Crystal record: Ni4AgAuSn8 (C2/m)

This crystal was modelled from Ni2AuSn4 (R-3m) by replacing 50% of the Au by Ag in an ordered pattern.

Method
We optimised the atoms and lattice with plane-wave r2SCAN in VASP, keeping the symmetry. For comparison we relaxed it with PBEsol (VASP) and the machine-learned potential MACE-MPA-0.

Computing times, on virtual CPUs of a shared Intel Xeon server
Method | k-points | One run
r2SCAN (VASP) | 11×6×11 | 23 min on 16 CPUs
PBEsol (VASP) | 11×6×11 | 5.8 min on 16 CPUs
MACE-MPA-0 | n/a | under 1 s on 1 CPU
One run is the wall time to compute the 14-atom cell from scratch, at fixed geometry with those k-points, plus any analysis of its bands, orbitals and charges, which differs between methods.

The properties listed below are for a state with no moment on Ni. The density of states is a broadened average over interpolated bands, and can be 20% or more from the value at the Fermi level itself. The k-mesh alone can make changes of about 3% in the density of states, so its trend here is hardly resolved.

Structure
Monoclinic, C2/m (No. 12), with a = 17.943 Å, b = 4.244 Å, c = 7.346 Å, β = 97.8°
Ni 4i (0.1493, 0, 0.050), 4i (0.3498, 0, 0.450)
Sn 4i (0.3008, 0, 0.100), 4i (0.1990, 0, 0.399), 4i (0.0852, 0, 0.694), 4i (0.5862, 0, 0.197)
Ag 2a (0, 0, 0)
Au 2d (0, 1/2, 1/2)

Properties
Formation energy (eV/atom): r2SCAN gives −0.150, PBEsol gives −0.242, MACE-MPA-0 gives −0.186
Volume per atom (Å³): r2SCAN gives 19.79, PBEsol gives 19.44, MACE-MPA-0 gives 20.54
Bulk modulus (GPa): MACE-MPA-0 gives 80
Density of states within 0.4 eV of E_F (states/eV per atom): r2SCAN gives 0.36, PBEsol gives 0.38

It has no band gap in r2SCAN, and the states at the Fermi level are mainly Ni d and Sn p.

Stability
At 0 K, MACE-MPA-0 finds no imaginary vibration in a supercell of 28 atoms.